Computed properties of Zr2Rh2Ag (P4/mbm)

The starting structure is a calculated one from the Alexandria database (agm003030927).

Method
Structure relaxed by r2SCAN in our DFT code. Also run on that structure: the hybrid HSE06 (our DFT code). Relaxed separately: PBEsol (our DFT code) and the machine-learned potential SevenNet-l3i5.

Computing times, on virtual CPUs of a shared AMD EPYC server
Method | k-points | One run
r2SCAN (our DFT code) | 4×4×9 | 46 s on 1 CPU
r2SCAN (VASP) | 4×4×9 | not given
PBEsol (our DFT code) | 4×4×9 | 29 s on 1 CPU
SCAN+rVV10 (VASP) | 4×4×9 | not given
r2SCAN+SOC (our DFT code) | 4×4×9 | 1.8 min on 2 CPUs
sX-LDA (VASP) | 4×4×10 | not given
HSE06 (our DFT code) | 4×4×9 | 2.2 min on 6 CPUs
SevenNet-l3i5 | n/a | under 1 s on 1 CPU
PBEsol+DMFT (w2dynamics) | 12×6×6 | not given
One run is the wall time to compute the 10-atom cell from scratch, at fixed geometry with those k-points, plus any analysis of its bands, orbitals and charges, which differs between methods. sX-LDA (VASP) takes its exact exchange from every second k-point along each axis. DMFT's k-points and times are for primitive cells, which can have fewer atoms, and one run covers its bands and all the iterations of its loop.

HSE06 tends to make a metal's bands too wide and its moments too large, so a GGA is often nearer to measurement. The density of states is a broadened average over interpolated bands, and can be 20% or more from the value at the Fermi level itself.

Structure
The crystal is tetragonal (P4/mbm). Its primitive cell in POSCAR format:
Zr2Rh2Ag
1.0
7.5324 0 0
0 7.5324 0
0 0 3.1982
Zr Rh Ag
4 4 2
Direct
0.163 0.663 0
0.837 0.337 0
0.337 0.163 0
0.663 0.837 0
0.3641 0.8641 0.5
0.6359 0.1359 0.5
0.1359 0.3641 0.5
0.8641 0.6359 0.5
0 0 0.5
0.5 0.5 0.5

Stability
At 0 K, PBEsol finds it unstable, with imaginary vibration at the zone centre (down to 27i cm⁻¹).

Properties
Property | r2SCAN | HSE06 | PBEsol | SevenNet-l3i5
Formation energy (eV/atom) | −0.629 | n/a | −0.576 | −0.636
Volume per atom (Å³) | 18.15 | n/a | 17.69 | 18.61
Bulk modulus (GPa) | n/a | n/a | 159 | 135
Density of states at E_F (states/eV per atom) | 0.74 | 0.60 | 0.80 | n/a
Shear modulus (GPa) | n/a | n/a | 53 | 32
Debye temperature from elasticity (K) | n/a | n/a | 307 | 241

It has no band gap in r2SCAN, and the states at the Fermi level are mainly Zr d and Rh d. It has none in sX-LDA or HSE06 either. With 5×5×12 k-points in place of 4×4×9, r2SCAN gives a density of states at E_F of 0.62 states/eV per atom. Dynamical mean-field theory (PBEsol+DMFT in w2dynamics; U = 4.5 eV and J = 0.67 eV on Rh d) describes the paramagnet at 600 K. Such results depend on U and J. The paramagnet is a Fermi liquid. It has a mass enhancement of 1.0 and no large unscreened d moment.